Relaxed structures: Ga2SeS

In Ga2SeS, one S atom in 8 was replaced by Cl or Bi. All runs used one cell of 32 atoms, in which the atoms and the lattice relaxed.

Ga2SeS (P-6m2), relaxed in r2SCAN+rVV10 (VASP):
{"group": "P-6m2", "cell": {"a": 3.669, "c": 15.793}, "sites": [["Ga", "2g", 0, 0, 0.0772], ["Ga", "2h", "1/3", "2/3", 0.4231], ["S", "2h", "1/3", "2/3", 0.1424], ["Se", "2g", 0, 0, 0.3472]]}

Cl substituting for S in Ga2SeS (P-6m2), 1 in 8, spin-polarized, relaxed in r2SCAN+rVV10 (VASP):
{"group": "P3m1", "cell": {"a": 7.355, "c": 15.797}, "sites": [["Cl", "1a", 0, 0, 0.8664], ["Ga", "1a", 0, 0, 0.4227], ["Ga", "1a", 0, 0, 0.5764], ["Ga", "1b", "1/3", "2/3", 0.0761], ["Ga", "1b", "1/3", "2/3", 0.9208], ["Ga", "3d", 0.3366, 0.1683, 0.0783], ["Ga", "3d", 0.3857, 0.1929, 0.9274], ["Ga", "3d", 0.5002, 0.0005, 0.4229], ["Ga", "3d", 0.5004, 0.0007, 0.5766], ["S", "1a", 0, 0, 0.1408], ["S", "3d", 0.0023, 0.5011, 0.1427], ["S", "3d", 0.0051, 0.5026, 0.8519], ["Se", "1b", "1/3", "2/3", 0.3476], ["Se", "1b", "1/3", "2/3", 0.6517], ["Se", "3d", 0.3328, 0.1664, 0.6524], ["Se", "3d", 0.3333, 0.1667, 0.347]]}

Cl substituting for S in Ga2SeS (P-6m2), 1 in 8, spin-polarized, relaxed in rev-vdW-DF2 (VASP):
{"group": "P3m1", "cell": {"a": 7.433, "c": 15.771}, "sites": [["Cl", "1a", 0, 0, 0.8645], ["Ga", "1a", 0, 0, 0.4216], ["Ga", "1a", 0, 0, 0.5768], ["Ga", "1b", "1/3", "2/3", 0.0768], ["Ga", "1b", "1/3", "2/3", 0.92], ["Ga", "3d", 0.3383, 0.1691, 0.0796], ["Ga", "3d", 0.3796, 0.1898, 0.9265], ["Ga", "3d", 0.5002, 0.0004, 0.422], ["Ga", "3d", 0.5003, 0.0007, 0.5771], ["S", "1a", 0, 0, 0.1414], ["S", "3d", 0.0027, 0.5014, 0.1446], ["S", "3d", 0.0032, 0.5016, 0.8511], ["Se", "1b", "1/3", "2/3", 0.3454], ["Se", "1b", "1/3", "2/3", 0.6535], ["Se", "3d", 0.3327, 0.1664, 0.6541], ["Se", "3d", 0.3334, 0.1667, 0.3449]]}

Bi substituting for S in Ga2SeS (P-6m2), 1 in 8, relaxed in r2SCAN+rVV10 (VASP) (doubtful: two programs disagree under rev-vdW-DF2):
{"group": "P3m1", "cell": {"a": 7.409, "c": 15.968}, "sites": [["Bi", "1a", 0, 0, 0.8282], ["Ga", "1a", 0, 0, 0.4189], ["Ga", "1a", 0, 0, 0.5709], ["Ga", "1b", "1/3", "2/3", 0.0833], ["Ga", "1b", "1/3", "2/3", 0.9303], ["Ga", "3d", 0.0011, 0.5005, 0.4188], ["Ga", "3d", 0.0023, 0.5011, 0.5711], ["Ga", "3d", 0.331, 0.1655, 0.93], ["Ga", "3d", 0.3341, 0.1671, 0.083], ["S", "1a", 0, 0, 0.1468], ["S", "3d", 0.0008, 0.5004, 0.1475], ["S", "3d", 0.5007, 0.0014, 0.8694], ["Se", "1b", "1/3", "2/3", 0.3445], ["Se", "1b", "1/3", "2/3", 0.6471], ["Se", "3d", 0.3336, 0.1668, 0.3456], ["Se", "3d", 0.3344, 0.1672, 0.6446]]}

Bi substituting for S in Ga2SeS (P-6m2), 1 in 8, relaxed in rev-vdW-DF2 (VASP) (doubtful: two programs disagree under rev-vdW-DF2):
{"group": "P3m1", "cell": {"a": 7.471, "c": 15.971}, "sites": [["Bi", "1a", 0, 0, 0.8256], ["Ga", "1a", 0, 0, 0.4183], ["Ga", "1a", 0, 0, 0.5714], ["Ga", "1b", "1/3", "2/3", 0.0836], ["Ga", "1b", "1/3", "2/3", 0.9294], ["Ga", "3d", 0.0011, 0.5006, 0.4185], ["Ga", "3d", 0.0025, 0.5013, 0.572], ["Ga", "3d", 0.3296, 0.1648, 0.9292], ["Ga", "3d", 0.3343, 0.1672, 0.0834], ["S", "1a", 0, 0, 0.1482], ["S", "3d", 0.0011, 0.5005, 0.1491], ["S", "3d", 0.5008, 0.0016, 0.8677], ["Se", "1b", "1/3", "2/3", 0.3427], ["Se", "1b", "1/3", "2/3", 0.6495], ["Se", "3d", 0.3337, 0.1669, 0.3438], ["Se", "3d", 0.3343, 0.1672, 0.6467]]}
